Relaxed structures: CuScO2

Films of CuScO2 with (11-20) faces were cut to different thicknesses. Each has the bulk's composition, and bare surfaces. The in-plane lattice was held at the bulk's, and all atoms relaxed.

CuScO2 (P63/mmc), relaxed in PBEsol (GPAW):
{"group": "P6_3/mmc", "cell": {"a": 3.199, "c": 11.361}, "sites": [["Cu", "2c", "1/3", "2/3", 0.25], ["O", "4f", "1/3", "2/3", 0.089], ["Sc", "2a", 0, 0, 0]]}

The (11-20) surface of CuScO2 (P63/mmc), 6.4 Å film, relaxed in PBEsol (GPAW):
32
Lattice="11.3612 0 0 0 5.5404 0 0 0 17.8112" pbc="T T F"
O 6.707 1.076 6.533
O 10.335 1.076 6.533
O 1.026 4.464 6.533
O 4.654 4.464 6.533
Cu 8.521 1.094 6.701
Sc 0 2.77 6.748
Sc 5.681 2.77 6.748
Cu 2.84 4.447 6.701
Sc 0 0 7.916
Sc 5.681 0 7.916
O 1.017 1.836 8.154
O 4.663 1.836 8.154
O 6.698 3.705 8.154
O 10.344 3.705 8.154
Cu 2.84 1.888 8.276
Cu 8.521 3.652 8.276
Cu 8.521 0.882 9.535
Cu 2.84 4.658 9.535
O 6.698 0.934 9.657
O 10.344 0.934 9.657
O 1.017 4.606 9.657
O 4.663 4.606 9.657
Sc 0 2.77 9.895
Sc 5.681 2.77 9.895
Sc 0 0 11.063
Sc 5.681 0 11.063
Cu 2.84 1.677 11.11
Cu 8.521 3.864 11.11
O 1.026 1.694 11.278
O 4.654 1.694 11.278
O 6.707 3.846 11.278
O 10.335 3.846 11.278

The (11-20) surface of CuScO2 (P63/mmc), 8.0 Å film, relaxed in PBEsol (GPAW):
40
Lattice="11.3612 0 0 0 5.5404 0 0 0 19.415" pbc="T T F"
O 6.708 1.068 6.569
O 10.334 1.068 6.569
O 1.027 4.472 6.569
O 4.653 4.472 6.569
Cu 8.521 1.115 6.712
Sc 0 2.77 6.673
Sc 5.681 2.77 6.673
Cu 2.84 4.426 6.712
Sc 0 0 8.014
Sc 5.681 0 8.014
O 1.024 1.855 8.11
O 4.657 1.855 8.11
O 6.705 3.686 8.11
O 10.337 3.686 8.11
Cu 2.84 2.037 8.231
Cu 8.521 3.503 8.231
O 6.679 0.923 9.707
O 10.363 0.923 9.707
Cu 8.521 1.023 9.707
Sc 0 2.77 9.707
Sc 5.681 2.77 9.707
Cu 2.84 4.518 9.707
O 0.998 4.618 9.707
O 4.682 4.618 9.707
Cu 2.84 2.037 11.184
Cu 8.521 3.503 11.184
O 1.024 1.855 11.305
O 4.657 1.855 11.305
O 6.705 3.686 11.305
O 10.337 3.686 11.305
Sc 0 0 11.401
Sc 5.681 0 11.401
Cu 8.521 1.115 12.703
Sc 0 2.77 12.742
Sc 5.681 2.77 12.742
Cu 2.84 4.426 12.703
O 6.708 1.068 12.846
O 10.334 1.068 12.846
O 1.027 4.472 12.846
O 4.653 4.472 12.846
